Relaxed structures: Ta3Nb4N7

The amount of C in Ta3Nb4N7 was varied, by putting it in place of one N atom (site 1 of 7) in cells of 28 and 14 atoms. In each cell the atoms and the lattice relaxed.

Ta3Nb4N7 (Amm2), relaxed in PBEsol:
{"group": "Amm2", "cell": {"a": 2.863, "b": 2.931, "c": 35.534}, "sites": [["N", "2a", 0, 0, 0.0958], ["N", "2a", 0, 0, 0.2387], ["N", "2a", 0, 0, 0.3815], ["N", "2a", 0, 0, 0.5238], ["N", "2a", 0, 0, 0.6661], ["N", "2a", 0, 0, 0.809], ["N", "2a", 0, 0, 0.9518], ["Nb", "2b", 0.5, 0, 0.0475], ["Nb", "2b", 0.5, 0, 0.1904], ["Nb", "2b", 0.5, 0, 0.3332], ["Nb", "2b", 0.5, 0, 0.4762], ["Ta", "2b", 0.5, 0, 0.6192], ["Ta", "2b", 0.5, 0, 0.762], ["Ta", "2b", 0.5, 0, 0.9049]]}

Ta3Nb4N7 (Amm2), relaxed in HSE06:
{"group": "Amm2", "cell": {"a": 2.865, "b": 2.931, "c": 35.559}, "sites": [["N", "2a", 0, 0, 0.0958], ["N", "2a", 0, 0, 0.2387], ["N", "2a", 0, 0, 0.3815], ["N", "2a", 0, 0, 0.5238], ["N", "2a", 0, 0, 0.6661], ["N", "2a", 0, 0, 0.809], ["N", "2a", 0, 0, 0.9519], ["Nb", "2b", 0.5, 0, 0.0474], ["Nb", "2b", 0.5, 0, 0.1903], ["Nb", "2b", 0.5, 0, 0.3332], ["Nb", "2b", 0.5, 0, 0.4762], ["Ta", "2b", 0.5, 0, 0.6192], ["Ta", "2b", 0.5, 0, 0.7621], ["Ta", "2b", 0.5, 0, 0.9049]]}

C substituting for N (site 1 of 7) in Ta3Nb4N7 (Amm2), 7.14% C, relaxed in r2SCAN:
28
Lattice="2.8766 2.95 -0.0003 -2.8766 2.95 -0.0003 0 -1.4768 17.9235" pbc="T T T"
Nb -1.438 1.475 0.857
Nb 1.438 1.475 0.857
C 0 0 1.745
N 0 2.95 1.739
Ta -1.444 2.95 3.42
Ta 1.444 2.95 3.42
N 0 1.468 4.274
N 0 4.431 4.273
Nb -1.438 1.474 5.992
Nb 1.438 1.474 5.992
N 0 -0.001 6.866
N 0 2.949 6.865
Ta -1.438 2.949 8.533
Ta 1.438 2.949 8.533
N 0 1.474 9.366
N 0 4.424 9.365
Nb -1.438 1.474 11.096
Nb 1.438 1.474 11.096
N 0 -0.001 11.964
N 0 2.949 11.964
Ta -1.438 2.949 13.637
Ta 1.438 2.949 13.637
N 0 1.474 14.466
N 0 4.424 14.467
Nb -1.438 1.473 16.203
Nb 1.438 1.473 16.203
N 0 0.009 17.046
N 0 2.938 17.046

C substituting for N (site 1 of 7) in Ta3Nb4N7 (Amm2), 7.14% C, relaxed in PBEsol:
28
Lattice="2.8602 2.9348 -0.0003 -2.8602 2.9348 -0.0003 0 -1.4691 17.8168" pbc="T T T"
Nb -1.43 1.467 0.848
Nb 1.43 1.467 0.848
C 0 0 1.729
N 0 2.935 1.723
Ta -1.434 2.934 3.4
Ta 1.434 2.934 3.4
N 0 1.46 4.25
N 0 4.409 4.25
Nb -1.43 1.467 5.955
Nb 1.43 1.467 5.955
N 0 -0.001 6.819
N 0 2.934 6.819
Ta -1.43 2.934 8.484
Ta 1.43 2.934 8.484
N 0 1.467 9.314
N 0 4.402 9.314
Nb -1.43 1.466 11.03
Nb 1.43 1.466 11.03
N 0 -0.001 11.889
N 0 2.934 11.889
Ta -1.43 2.933 13.559
Ta 1.43 2.933 13.559
N 0 1.466 14.386
N 0 4.401 14.387
Nb -1.43 1.466 16.108
Nb 1.43 1.466 16.108
N 0 0.008 16.946
N 0 2.924 16.945

C substituting for N (site 1 of 7) in Ta3Nb4N7 (Amm2), 7.14% C, relaxed in HSE06:
28
Lattice="2.8635 2.9355 0.0001 -2.8635 2.9355 0.0001 0 -1.4672 17.8393" pbc="T T T"
Nb -1.432 1.468 0.85
Nb 1.432 1.468 0.85
C 0 0 1.731
N 0 2.936 1.725
Ta -1.436 2.936 3.403
Ta 1.436 2.936 3.403
N 0 1.461 4.258
N 0 4.41 4.258
Nb -1.432 1.468 5.963
Nb 1.432 1.468 5.963
N 0 0 6.829
N 0 2.936 6.83
Ta -1.432 2.936 8.493
Ta 1.432 2.936 8.493
N 0 1.468 9.327
N 0 4.404 9.327
Nb -1.432 1.468 11.044
Nb 1.432 1.468 11.044
N 0 0 11.904
N 0 2.936 11.904
Ta -1.432 2.936 13.575
Ta 1.432 2.936 13.575
N 0 1.468 14.405
N 0 4.404 14.406
Nb -1.432 1.468 16.129
Nb 1.432 1.468 16.129
N 0 0.011 16.966
N 0 2.925 16.966

C substituting for N (site 1 of 7) in Ta3Nb4N7 (Amm2), 14.3% C, relaxed in r2SCAN:
14
Lattice="-2.875 0 0 0 2.9596 0 0 -1.4798 -17.9482" pbc="T T T"
Nb -1.438 0 -17.088
C 0 1.48 -16.199
Ta -1.438 1.48 -14.514
N 0 0 -13.644
Nb -1.438 0 -11.936
N 0 1.48 -11.064
Ta -1.438 1.48 -9.398
N 0 0 -8.567
Nb -1.438 0 -6.839
N 0 1.48 -5.974
Ta -1.438 1.48 -4.298
N 0 0 -3.474
Nb -1.438 0 -1.737
N 0 1.48 -0.905

C substituting for N (site 1 of 7) in Ta3Nb4N7 (Amm2), 14.3% C, relaxed in PBEsol:
14
Lattice="-2.8593 0 0 0 2.9438 0 0 -1.4719 -17.8372" pbc="T T T"
Nb -1.43 0 -16.987
C 0 1.472 -16.105
Ta -1.43 1.472 -14.425
N 0 0 -13.561
Nb -1.43 0 -11.865
N 0 1.472 -11.002
Ta -1.43 1.472 -9.339
N 0 0 -8.51
Nb -1.43 0 -6.795
N 0 1.472 -5.94
Ta -1.43 1.472 -4.268
N 0 0 -3.445
Nb -1.43 0 -1.722
N 0 1.472 -0.896

C substituting for N (site 1 of 7) in Ta3Nb4N7 (Amm2), 14.3% C, relaxed in HSE06:
14
Lattice="-2.8612 0 0 0 2.9431 0 0 -1.4715 -17.8798" pbc="T T T"
Nb -1.431 0 -17.031
C 0 1.472 -16.142
Ta -1.431 1.472 -14.458
N 0 0 -13.585
Nb -1.431 0 -11.89
N 0 1.472 -11.024
Ta -1.431 1.472 -9.361
N 0 0 -8.528
Nb -1.431 0 -6.812
N 0 1.472 -5.954
Ta -1.431 1.472 -4.283
N 0 0 -3.455
Nb -1.431 0 -1.734
N 0 1.472 -0.902
